Li3Co2VO6 (C2/m)

The starting structure is that of LiCoO2 (R-3m), with 1/3 of the Co replaced by V in one ordered arrangement.

VASP relaxed the cell in PBEsol, with PBE PAW potentials (Li_sv, O, V_sv, Co), a 520 eV cutoff, Gaussian smearing of 0.02 eV. A copy was also relaxed with the machine-learned potential SevenNet-l3i5.

Computing times, on virtual CPUs of a shared server
Method | k-points | One run
PBEsol (VASP) | 8×5×8 | 2.2 min on 8 CPUs
SevenNet-l3i5 | n/a | 1 s on 1 CPU
One run is the wall time to compute the 12-atom cell from scratch, at fixed geometry with those k-points, plus any analysis of its bands, orbitals and charges, which differs between methods.

PBEsol often misses the gap of magnetic compounds like this one. The spins were started parallel, and another order may lie lower.

The crystal is monoclinic (C2/m). Its primitive cell in extended XYZ format, in Å:
12
Lattice="2.8312 0 0 0 -1.6493 -4.6966 -1.4156 7.3662 -0.0006" pbc="T T T"
Li 0 3.247 -4.653
Li 1.416 2.47 -0.044
Li 0 0 0
O 0 3.261 -1.347
O 0 0.026 -3.438
O 1.416 0.841 -1.294
O 0 4.876 -3.403
O 1.416 5.691 -1.259
O 1.416 2.456 -3.35
V 1.416 -0.825 -2.348
Co 0 1.642 -2.348
Co 1.416 4.074 -2.349

Li has 6 O at 2.05 to 2.15 Å; V has 6 O at 1.97 to 1.98 Å; Co has 6 O at 1.90 to 1.95 Å.

At 0 K, SevenNet-l3i5 finds no imaginary vibration in a supercell of 48 atoms.

Property | PBEsol | SevenNet-l3i5
Formation energy (eV/atom) | −1.827 | n/a
Spin moment per atom (μB) | 0.17 | n/a
Volume per atom (Å³) | 8.16 | 8.76
Bulk modulus (GPa) | n/a | 110

It has no band gap in PBEsol.